Monoclinic Hf2TiSnS4Se4 from first principles

This crystal was derived from HfZrS2Se2 (P2/m; itself made from HfSe2 by substitution) by replacing Zr by Ti, then replacing 50% of the Ti by Sn in an ordered pattern.

The geometry is from r2SCAN+D3(BJ) (VASP, 450 eV cutoff) under symmetry constraints. Single-point runs followed with SOGGA (VASP). Values from rev-vdW-DF2 (VASP) follow a separate relaxation.

Computing times, on virtual CPUs of a shared AMD EPYC server
Method | k-points | One run
r2SCAN+D3(BJ) (VASP) | 5×5×5 | 3.4 min on 6 CPUs
rev-vdW-DF2 (VASP) | 5×5×5 | 2.6 min on 6 CPUs
SOGGA (VASP) | 5×5×5 | 7.6 min on 1 CPU
One run is the wall time to compute the 12-atom cell from scratch, at fixed geometry with those k-points, plus any analysis of its bands, orbitals and charges, which differs between methods.

The formation energy's elemental references include the S8 molecule. SOGGA is a GGA for solids, which keeps the gradient expansion to second order. The density of states is a broadened average over interpolated bands, and can be 20% or more from the value at the Fermi level itself.

The crystal is monoclinic (C2/m). Its primitive cell in extended XYZ format, in Å:
12
Lattice="-6.047 -3.6569 0.0971 6.047 -3.6569 -0.0971 -0.1025 3.6569 6.3527" pbc="T T T"
S 1.296 0 4.319
S 1.363 -3.657 4.207
S -1.399 -3.657 2.034
S -1.465 0 2.146
Se 1.562 -5.42 1.054
Se 1.562 -1.894 1.054
Se -1.664 -1.763 5.298
Se -1.664 1.763 5.298
Sn 0 0 0
Ti 0 -3.657 0
Hf -0.051 1.828 3.176
Hf -0.051 -1.828 3.176

Its r2SCAN+D3(BJ) energy of mixing from HfTiS2Se2 and HfSnS2Se2 in the P2/m structure is +22 meV/atom.

Method | Formation energy (eV/atom) | Volume per atom (Å³) | Density of states within 0.4 eV of E_F (states/eV per atom)
r2SCAN+D3(BJ) | −1.305 | 23.41 | 0.15
rev-vdW-DF2 | −1.156 | 23.27 | 0.22
SOGGA | n/a | n/a | 0.21

It has no band gap in r2SCAN+D3(BJ), and the states at the Fermi level are mainly Se p and S p.